Crystal record: Sn2PbSSeTe (I4mm)

Sn2PbSSeTe was built from Pb3SSeTe (I4mm; itself made from PbS by substitution) by replacing 66.7% of the Pb by Sn in an ordered pattern.

The geometry is from r2SCAN (our DFT code, 500 eV cutoff) under symmetry constraints. Single-point runs followed with the hybrid HSE06 (VASP). Values from PBEsol (our DFT code) and the machine-learned potential PET-MAD-S 1.6 follow a separate relaxation.

Computing times, on virtual CPUs of a shared AMD EPYC server
Method | k-points | One run
r2SCAN (our DFT code) | 8×8×8 | 87 s on 1 CPU
PBEsol (our DFT code) | 8×8×8 | 60 s on 1 CPU
revTPSS (VASP) | 8×8×8 | not given
HSE06 (VASP) | 5×5×5 | not given
r2SCANh+SOC (our DFT code) | 4×4×4 | 3.9 min on 8 CPUs
PET-MAD-S 1.6 | n/a | under 1 s on 1 CPU
One run is the wall time to compute the 6-atom cell from scratch, at fixed geometry with those k-points, plus any analysis of its bands, orbitals and charges, which differs between methods. Semilocal runs correct the energies, forces and stresses of r2SCANh+SOC (our DFT code) for a coarse k-mesh, and a single run's time leaves them out.

Spin-orbit coupling is left out of the properties listed below, though the crystal holds Pb and Te. The formation energy's elemental references include the S8 molecule.

The crystal is tetragonal (I4mm). Its primitive cell in extended XYZ format, in Å:
6
Lattice="-4.3387 0 0 0 4.3387 0 2.1693 -2.1693 -9.3452" pbc="T T T"
S -2.169 2.169 -6.07
Se 0 0 -9.259
Te 0 0 -2.966
Sn -2.169 2.169 -9.314
Sn -2.169 2.169 -3.397
Pb 0 0 -6.374

Property | Method and value
Band gap (eV) | r2SCAN gives 0.21, HSE06 gives 0.31, PBEsol gives 0.00
Formation energy (eV/atom) | r2SCAN gives −0.422, PBEsol gives −0.400, PET-MAD-S 1.6 gives −0.435
Volume per atom (Å³) | r2SCAN gives 29.32, PBEsol gives 27.83, PET-MAD-S 1.6 gives 29.11
Highest TO phonon at Γ (cm⁻¹) | r2SCAN gives 195, PBEsol gives 158, PET-MAD-S 1.6 gives 173

GAM in the program VASP disagrees on the volume per atom, giving 33.27 Å³.

The polar vibrations of monochalcogenides of Ge, Sn or Pb are sensitive to the pseudopotential, the basis and, with a narrow gap or none, the k-mesh. Under one functional, two programs can differ on them by tens of cm⁻¹, and even on whether the cell is stable, so a difference between methods needn't come from the functional. At 0 K, r2SCAN finds it unstable, with imaginary vibration at the zone centre (down to 59i cm⁻¹).